Relaxed structures: Ga8P7Sb

In Ga8P7Sb, a fraction x of the Ga atoms was replaced by Al. Every composition used one cell of 16 atoms with 8 of these sites, and the atoms and the lattice relaxed.

Ga8P7Sb (Cm), relaxed in PBE+D3(BJ) (SIESTA):
{"group": "Cm", "cell": {"a": 26.754, "b": 3.922, "c": 6.787, "beta": 104.69}, "sites": [["Ga", "2a", 0.0082, 0.5, 0.8417], ["Ga", "2a", 0.1259, 0.5, 0.2963], ["Ga", "2a", 0.1267, 0, 0.7897], ["Ga", "2a", 0.2472, 0.5, 0.0807], ["Ga", "2a", 0.2502, 0, 0.5848], ["Ga", "2a", 0.3696, 0.5, 0.5145], ["Ga", "2a", 0.3716, 0, 0.0572], ["Ga", "2a", 0.4999, 0.5, 0.3339], ["P", "2a", 0.0331, 0.5, 0.2049], ["P", "2a", 0.035, 0, 0.6972], ["P", "2a", 0.1552, 0.5, 0.9893], ["P", "2a", 0.1578, 0, 0.4903], ["P", "2a", 0.2784, 0.5, 0.4421], ["P", "2a", 0.2793, 0, 0.9506], ["P", "2a", 0.4061, 0.5, 0.2376], ["Sb", "2a", 0.4077, 0, 0.7411]]}

AlGa7P7Sb (Cm), relaxed in PBE+D3(BJ) (SIESTA):
{"group": "Cm", "cell": {"a": 26.746, "b": 3.923, "c": 6.785, "beta": 104.66}, "sites": [["Al", "2a", 0.3713, 0, 0.6819], ["Ga", "2a", 0.0002, 0, 0.6666], ["Ga", "2a", 0.0079, 0.5, 0.1753], ["Ga", "2a", 0.1259, 0.5, 0.9556], ["Ga", "2a", 0.1266, 0, 0.464], ["Ga", "2a", 0.247, 0.5, 0.4131], ["Ga", "2a", 0.2504, 0, 0.916], ["Ga", "2a", 0.37, 0.5, 0.226], ["P", "2a", 0.0331, 0.5, 0.8622], ["P", "2a", 0.0349, 0, 0.3729], ["P", "2a", 0.1551, 0.5, 0.3213], ["P", "2a", 0.1579, 0, 0.8255], ["P", "2a", 0.2786, 0.5, 0.115], ["P", "2a", 0.2794, 0, 0.6075], ["P", "2a", 0.4064, 0.5, 0.5774], ["Sb", "2a", 0.4073, 0, 0.0715]]}

Al5Ga3P7Sb (Cm), relaxed in PBE+D3(BJ) (SIESTA):
{"group": "Cm", "cell": {"a": 26.716, "b": 3.922, "c": 6.782, "beta": 104.7}, "sites": [["Al", "2a", 0.1309, 0, 0.4875], ["Al", "2a", 0.2527, 0, 0.9198], ["Al", "2a", 0.3742, 0, 0.7042], ["Al", "2a", 0.4907, 0, 0.1549], ["Al", "2a", 0.4999, 0.5, 0.6649], ["Ga", "2a", 0.1283, 0.5, 0.9448], ["Ga", "2a", 0.2501, 0.5, 0.4149], ["Ga", "2a", 0.3735, 0.5, 0.2111], ["P", "2a", 0.0934, 0, 0.7616], ["P", "2a", 0.2211, 0.5, 0.0485], ["P", "2a", 0.2219, 0, 0.5591], ["P", "2a", 0.3428, 0.5, 0.5121], ["P", "2a", 0.3446, 0, 0.0099], ["P", "2a", 0.4655, 0.5, 0.3023], ["P", "2a", 0.4668, 0, 0.7921], ["Sb", "2a", 0.0916, 0.5, 0.2603]]}

Al6Ga2P7Sb (Cm), relaxed in PBE+D3(BJ) (SIESTA):
{"group": "Cm", "cell": {"a": 26.695, "b": 3.921, "c": 6.784, "beta": 104.71}, "sites": [["Al", "2a", 0, 0, 0.6649], ["Al", "2a", 0.1312, 0, 0.4874], ["Al", "2a", 0.2498, 0.5, 0.4154], ["Al", "2a", 0.2526, 0, 0.9198], ["Al", "2a", 0.3741, 0, 0.7035], ["Al", "2a", 0.4906, 0, 0.1548], ["Ga", "2a", 0.1284, 0.5, 0.9448], ["Ga", "2a", 0.3734, 0.5, 0.211], ["P", "2a", 0.0936, 0, 0.7613], ["P", "2a", 0.2213, 0.5, 0.0506], ["P", "2a", 0.2223, 0, 0.5587], ["P", "2a", 0.3422, 0.5, 0.5115], ["P", "2a", 0.3446, 0, 0.0095], ["P", "2a", 0.4654, 0.5, 0.3024], ["P", "2a", 0.4669, 0, 0.7921], ["Sb", "2a", 0.0916, 0.5, 0.2602]]}

Al8P7Sb (Cm), relaxed in PBE+D3(BJ) (SIESTA):
{"group": "Cm", "cell": {"a": 26.67, "b": 3.92, "c": 6.787, "beta": 104.74}, "sites": [["Al", "2a", 0.0002, 0, 0.6664], ["Al", "2a", 0.0091, 0.5, 0.1757], ["Al", "2a", 0.126, 0.5, 0.9549], ["Al", "2a", 0.1268, 0, 0.4635], ["Al", "2a", 0.247, 0.5, 0.4135], ["Al", "2a", 0.2502, 0, 0.916], ["Al", "2a", 0.3694, 0.5, 0.2261], ["Al", "2a", 0.3713, 0, 0.6841], ["P", "2a", 0.0332, 0.5, 0.8606], ["P", "2a", 0.035, 0, 0.3738], ["P", "2a", 0.1549, 0.5, 0.3202], ["P", "2a", 0.1577, 0, 0.8249], ["P", "2a", 0.2779, 0.5, 0.1144], ["P", "2a", 0.2788, 0, 0.6075], ["P", "2a", 0.4065, 0.5, 0.5765], ["Sb", "2a", 0.408, 0, 0.0736]]}
